Tetragonal TiCoPtCu from first principles

This crystal was modelled from TiCoNiCu (P4mm; itself made from TiCu by substitution) by replacing Ni by Pt.

We optimised the atoms and lattice with plane-wave PBE in VASP, keeping the symmetry. For comparison we relaxed it with the machine-learned potential PET-OMat-S.

Computing times, on virtual CPUs of a shared server
Method | k-points | One run
PBE (VASP) | 12×12×7 | 3.1 min on 1 CPU
r2SCAN (VASP) | 12×12×7 | 4.9 min on 2 CPUs
PET-OMat-S | n/a | under 1 s on 1 CPU
One run is the wall time to compute the 4-atom cell from scratch, at fixed geometry with those k-points, plus any analysis of its bands, orbitals and charges, which differs between methods.

The plasma energy is the unscreened one, from the bands' slopes on the Fermi surface, which was sampled on a fine grid of its own, and not on the k-mesh. It is not the plasmon's energy, which is shifted by transitions between bands. Among metals that have been measured, Drude fits to optical data mostly come within 10% of such values for simple and noble metals. They are up to about 40% lower for transition metals and their compounds, and lower still for strongly correlated ones. The mean over directions is a root mean square. Spin-orbit coupling can matter with Pt: in tests on metals with 5d elements, it lowered the plasma energy by 5% typically and 17% at most. Bulk TiCoPtCu was computed with parallel spins. At its relaxed geometry under PBE, the lower of two antiparallel starts ends within 15 meV per magnetic atom, so the true order is left open.

Property | PBE | PET-OMat-S
Formation energy (eV/atom) | −0.428 | −0.434
Spin moment per atom (μB) | 0.07 | n/a
Volume per atom (Å³) | 13.46 | 13.43
Drude plasma energy (mean over directions), in eV | 3.05 | n/a

It has no band gap in PBE.

At 0 K, PET-OMat-S finds it unstable against strain.

The crystal is tetragonal (P4mm). Its primitive cell in JSON:
{"lattice_angstrom": [[3.1142, 0.0, 0.0], [0.0, 3.1142, 0.0], [0.0, 0.0, 5.5518]], "species": ["Ti", "Co", "Pt", "Cu"], "fractional": [[0.0, 0.0, 0.3933], [0.5, 0.5, 0.6277], [0.5, 0.5, 0.1215], [0.0, 0.0, 0.8575]]}